Relaxed structures: SrZrO3

In SrZrO3, every Sr atom was replaced by Mg or Pb. Each began in the structure of SrZrO3, and the atoms and the lattice relaxed within its symmetry.

SrZrO3 (Imma), relaxed in HSE06:
{"group": "Imma", "cell": {"a": 5.815, "b": 8.165, "c": 5.824}, "sites": [["O", "4e", 0, 0.25, 0.0808], ["O", "8g", 0.25, 0.0443, 0.75], ["Sr", "4e", 0, 0.25, 0.5106], ["Zr", "4a", 0, 0, 0]]}

SrZrO3 (Imma), relaxed in r2SCAN:
{"group": "Imma", "cell": {"a": 5.826, "b": 8.181, "c": 5.843}, "sites": [["O", "4e", 0, 0.25, 0.0821], ["O", "8g", 0.25, 0.0451, 0.75], ["Sr", "4e", 0, 0.25, 0.5106], ["Zr", "4a", 0, 0, 0]]}

SrZrO3 (Imma), relaxed in r2SCAN+rVV10:
{"group": "Imma", "cell": {"a": 5.807, "b": 8.156, "c": 5.833}, "sites": [["O", "4e", 0, 0.25, 0.0831], ["O", "8g", 0.25, 0.0457, 0.75], ["Sr", "4e", 0, 0.25, 0.5104], ["Zr", "4a", 0, 0, 0]]}

MgZrO3 (Imma), unstable to distortion according to a learned potential, relaxed in HSE06:
{"group": "Imma", "cell": {"a": 5.693, "b": 7.862, "c": 5.254}, "sites": [["Mg", "4e", 0, 0.25, 0.552], ["O", "4e", 0, 0.25, 0.1712], ["O", "8g", 0.25, 0.0885, 0.75], ["Zr", "4a", 0, 0, 0]]}

MgZrO3 (Imma), unstable to distortion according to a learned potential, relaxed in PBEsol:
{"group": "Imma", "cell": {"a": 5.69, "b": 7.848, "c": 5.267}, "sites": [["Mg", "4e", 0, 0.25, 0.5511], ["O", "4e", 0, 0.25, 0.1697], ["O", "8g", 0.25, 0.0886, 0.75], ["Zr", "4a", 0, 0, 0]]}

MgZrO3 (Imma), unstable to distortion according to a learned potential, relaxed in r2SCAN:
{"group": "Imma", "cell": {"a": 5.705, "b": 7.886, "c": 5.266}, "sites": [["Mg", "4e", 0, 0.25, 0.5528], ["O", "4e", 0, 0.25, 0.1724], ["O", "8g", 0.25, 0.0892, 0.75], ["Zr", "4a", 0, 0, 0]]}

MgZrO3 (Imma), unstable to distortion according to a learned potential, relaxed in r2SCAN+rVV10:
{"group": "Imma", "cell": {"a": 5.692, "b": 7.869, "c": 5.258}, "sites": [["Mg", "4e", 0, 0.25, 0.5528], ["O", "4e", 0, 0.25, 0.1726], ["O", "8g", 0.25, 0.0895, 0.75], ["Zr", "4a", 0, 0, 0]]}

PbZrO3 (Imma), relaxed in HSE06:
{"group": "Imma", "cell": {"a": 5.845, "b": 8.181, "c": 5.881}, "sites": [["O", "4e", 0, 0.25, 0.0723], ["O", "8g", 0.25, 0.0445, 0.75], ["Pb", "4e", 0, 0.25, 0.52], ["Zr", "4a", 0, 0, 0]]}

PbZrO3 (Imma), relaxed in PBEsol:
{"group": "Imma", "cell": {"a": 5.826, "b": 8.157, "c": 5.871}, "sites": [["O", "4e", 0, 0.25, 0.0775], ["O", "8g", 0.25, 0.046, 0.75], ["Pb", "4e", 0, 0.25, 0.5179], ["Zr", "4a", 0, 0, 0]]}

PbZrO3 (Imma), relaxed in r2SCAN+rVV10:
{"group": "Imma", "cell": {"a": 5.837, "b": 8.17, "c": 5.883}, "sites": [["O", "4e", 0, 0.25, 0.0765], ["O", "8g", 0.25, 0.046, 0.75], ["Pb", "4e", 0, 0.25, 0.5179], ["Zr", "4a", 0, 0, 0]]}
